Relaxed structures: WMoN2

Shear strain was applied to WMoN2 between [0001] and [11-20]. The strain is the decrease of the right angle between them, in hundredths of a radian. Only the atoms relaxed in the strained cells.

WMoN2 (P-3m1), +1.8% shear strain between [0001] and [11-20], relaxed in PBEsol (VASP):
{"group": "P-1", "cell": {"a": 2.832, "b": 2.832, "c": 5.697, "alpha": 90.52, "beta": 90.52, "gamma": 120.0}, "sites": [["Mo", "1b", 0, 0, 0.5], ["N", "2i", 0.3329, 0.6665, 0.7511], ["W", "1a", 0, 0, 0]]}

WMoN2 (P-3m1), +3.6% shear strain between [0001] and [11-20], relaxed in PBEsol (VASP):
{"group": "P-1", "cell": {"a": 2.832, "b": 2.832, "c": 5.697, "alpha": 91.03, "beta": 91.03, "gamma": 119.99}, "sites": [["Mo", "1b", 0, 0, 0.5], ["N", "2i", 0.3322, 0.6665, 0.7511], ["W", "1a", 0, 0, 0]]}

WMoN2 (P-3m1), +5.4% shear strain between [0001] and [11-20], relaxed in PBEsol (VASP):
{"group": "P-1", "cell": {"a": 2.832, "b": 2.832, "c": 5.699, "alpha": 91.55, "beta": 91.55, "gamma": 119.98}, "sites": [["Mo", "1b", 0, 0, 0.5], ["N", "2i", 0.3313, 0.6668, 0.7511], ["W", "1a", 0, 0, 0]]}
